Orthorhombic IrPt2Ni from first principles

IrPt2Ni was built from CoPt2Cu (Pmmm) by replacing Co by Ir, then replacing Cu by Ni.

Structure relaxed by PBEsol in our DFT code. Relaxed separately: the hybrid HSE06 (our DFT code), the machine-learned potential PET-OMat-S and r2SCAN (VASP).

Computing times, on virtual CPUs of a shared AMD EPYC server
Method | k-points | One run
PBEsol (our DFT code) | 13×9×7 | 48 s on 1 CPU
MN15-L (VASP) | 13×9×7 | not given
r2SCAN (VASP) | 13×9×7 | not given
HSE06 (our DFT code) | 11×7×6 | 64 s on 6 CPUs
RPA@r2SCAN (VASP) | n/a | not given
PET-OMat-S | n/a | under 1 s on 1 CPU
PBEsol+DMFT (w2dynamics) | 18×12×10 | not given
One run is the wall time to compute the 4-atom cell from scratch, at fixed geometry with those k-points, plus any analysis of its bands, orbitals and charges, which differs between methods. The RPA's time for a cell covers about twenty starts of its program, on the primitive cell and several k-meshes, which count as one run. DMFT's k-points and times are for primitive cells, which can have fewer atoms, and one run covers its bands and all the iterations of its loop.

HSE06 tends to make a metal's bands too wide and its moments too large, so a GGA is often nearer to measurement. The density of states is a broadened average over interpolated bands, and can be 20% or more from the value at the Fermi level itself. The spins were started parallel, and another order may lie lower.

The crystal is orthorhombic (Pmmm). Its primitive cell in JSON:
{"lattice_angstrom": [[2.7163, 0.0, 0.0], [0.0, 3.778, 0.0], [0.0, 0.0, 5.3485]], "species": ["Ir", "Ni", "Pt", "Pt"], "fractional": [[0.0, 0.0, 0.0], [0.0, 0.0, 0.5], [0.5, 0.5, 0.2541], [0.5, 0.5, 0.7459]]}

At 0 K, PBEsol finds no imaginary vibration at the zone centre. In PBEsol it is unstable against its elements. The RPA's numerical error is about 5 meV per atom in a crystal with a clear gap and 15 in one without, or at times three times that, so it doesn't resolve smaller differences. Its formation energies count from magnetic elements whose own energies can be 0.1 to 0.2 eV per atom off. In RPA@r2SCAN (VASP), at the PBEsol geometry and so with some strain energy, this crystal's formation energy from the elements is −0.001 eV/atom.

Formation energy (eV/atom): PBEsol gives 0.025, PET-OMat-S gives 0.011
Spin moment per atom (μB): PBEsol gives 0.07, HSE06 gives 0.90, r2SCAN gives 0.38
Volume per atom (Å³): PBEsol gives 13.72, PET-OMat-S gives 14.22
Bulk modulus (GPa): PBEsol gives 294, PET-OMat-S gives 252
Density of states at E_F (states/eV per atom): PBEsol gives 1.62, HSE06 gives 0.42, r2SCAN gives 1.30
Shear modulus (GPa): PBEsol gives 106, PET-OMat-S gives 89
Debye temperature from elasticity (K): PBEsol gives 327, PET-OMat-S gives 301
Highest phonon at Γ (cm⁻¹): PBEsol gives 215, PET-OMat-S gives 212

It has no band gap in PBEsol, and the states at the Fermi level are mainly Pt d, Ir d and Ni d. It has none in HSE06 either. Dynamical mean-field theory (PBEsol+DMFT in w2dynamics; U = 8.5 eV and J = 0.93 eV on Ni d) describes the paramagnet at 600 K. Such results depend on U and J. The paramagnet is a Fermi liquid. It has a mass enhancement of 1.3 and no large unscreened d moment.